Trigonal Fe12Si5 from first principles

Fe12Si5 was built from Mn12Ge5 (R32) by replacing Ge by Si, then replacing Mn by Fe.

Method
The geometry is from r2SCAN (VASP, 500 eV cutoff) under symmetry constraints. Single-point runs followed with LAK (VASP). Values from PBEsol (GPAW) and the machine-learned potential PET-OMat-S follow a separate relaxation.

Computing times, on virtual CPUs of a shared Intel Xeon server
Method | k-points | One run
r2SCAN (VASP) | 6×6×6 | not given
PBEsol (GPAW) | 6×6×6 | 5 min on 8 CPUs
LAK (VASP) | 6×6×6 | not given
PET-OMat-S | n/a | under 1 s on 1 CPU
PBEsol+DMFT (w2dynamics) | 6×6×6 | not given
One run is the wall time to compute the 17-atom cell from scratch, at fixed geometry with those k-points, plus any analysis of its bands, orbitals and charges, which differs between methods. DMFT's k-points and times are for primitive cells, which can have fewer atoms, and one run covers its bands and all the iterations of its loop.

r2SCAN tends to overstate a metal's moments. The density of states is a broadened average over interpolated bands, and can be 20% or more from the value at the Fermi level itself. The spins were started parallel, and another order may lie lower.

Properties
Formation energy (eV/atom): r2SCAN gives −0.184, PBEsol gives −0.324, PET-OMat-S gives −0.275
Spin moment per atom (μB): r2SCAN gives 1.64, PBEsol gives 1.24, LAK gives 1.70
Volume per atom (Å³): r2SCAN gives 11.68, PBEsol gives 11.19, PET-OMat-S gives 11.44
Bulk modulus (GPa): PET-OMat-S gives 160
Density of states within 0.4 eV of E_F (states/eV per atom): r2SCAN gives 0.54, PBEsol gives 0.98, LAK gives 0.46

It has no band gap in r2SCAN, and the states at the Fermi level are mainly Fe d. Dynamical mean-field theory (PBEsol+DMFT in w2dynamics; U = 6.6 eV and J = 0.82 eV on Fe d) describes the paramagnet at 600 K. Such results depend on U and J. The paramagnet is a bad metal, in which d electrons of Fe scatter too strongly to form quasiparticles, so it has no mass enhancement. It has unscreened d moments of up to 1.9 μB.

Stability
At 0 K, PET-OMat-S finds no imaginary vibration at the zone centre.

Structure
data_Fe12Si5
_symmetry_space_group_name_H-M 'R32'
_symmetry_Int_Tables_number 155
_cell_length_a 6.631
_cell_length_b 6.631
_cell_length_c 15.645
_cell_angle_alpha 90
_cell_angle_beta 90
_cell_angle_gamma 120
loop_
_atom_site_label
_atom_site_fract_x
_atom_site_fract_y
_atom_site_fract_z
Fe1 0 0 0
Fe2 0 0 0.3829
Fe3 0 0.2509 0.5
Fe4 0.2752 0.2539 0.2504
Si1 0 0 0.1445
Si2 0 0.3405 0